Trigonal Ga5Al2N5Sb2 from first principles

Ga5Al2N5Sb2 was modelled from Ga5Al2As5Sb2 (R3m; itself made from GaAs by substitution) by replacing As by N.

r2SCAN: meta-GGA DFT (VASP), gave the structure
PBEsol: plane-wave DFT (VASP), relaxed for itself
MACE-MPA-0: machine-learned potential, relaxed for itself

Computing times, on virtual CPUs of a shared Intel Xeon server
Method | k-points | One run
r2SCAN (VASP) | 10×10×10 | 3.6 min on 16 CPUs
PBEsol (VASP) | 10×10×10 | 3.6 min on 8 CPUs
TASK (VASP) | 10×10×10 | 7 min on 8 CPUs
MACE-MPA-0 | n/a | under 1 s on 1 CPU
One run is the wall time to compute the 14-atom cell from scratch, at fixed geometry with those k-points, plus any analysis of its bands, orbitals and charges, which differs between methods.

An atom moved by 1.8 Å as the cell relaxed, so its bonds may not be those that it was built with. The cell's proportions changed by 37% as it relaxed. A machine-learned potential finds that this structure, once disturbed, distorts and gains at least 19 meV per atom. The density of states is a broadened average over interpolated bands, and can be 20% or more from the value at the Fermi level itself.

The crystal is trigonal (R3m). Its primitive cell in extended XYZ format, in Å:
14
Lattice="0 -1.5743 -2.7267 0 -3.1485 0 -25.3868 1.5743 0.9089" pbc="T T T"
Al -14.211 -3.149 -1.818
Al -2.863 -3.149 -1.818
Ga -0.268 0 0
Ga -19.415 0 0
Ga -16.764 -1.574 -0.909
Ga -11.649 0 0
Ga -9.011 -1.574 -0.909
N -17.421 0 0
N -14.794 -1.574 -0.909
N -12.323 -3.149 -1.818
N -9.698 0 0
N -0.984 -3.149 -1.818
Sb -22.963 -3.149 -1.818
Sb -6.303 -1.574 -0.909

At 0 K, MACE-MPA-0 finds it unstable, with imaginary vibration in a supercell of 56 atoms (down to 94i cm⁻¹).

Property | Method and value
Formation energy (eV/atom) | r2SCAN gives −0.487, PBEsol gives −0.456, MACE-MPA-0 gives −0.382
Volume per atom (Å³) | r2SCAN gives 15.57, PBEsol gives 15.07, MACE-MPA-0 gives 15.64
Bulk modulus (GPa) | MACE-MPA-0 gives 75
Density of states within 0.4 eV of E_F (states/eV per atom) | r2SCAN gives 0.13, PBEsol gives 0.13

It has no band gap in r2SCAN.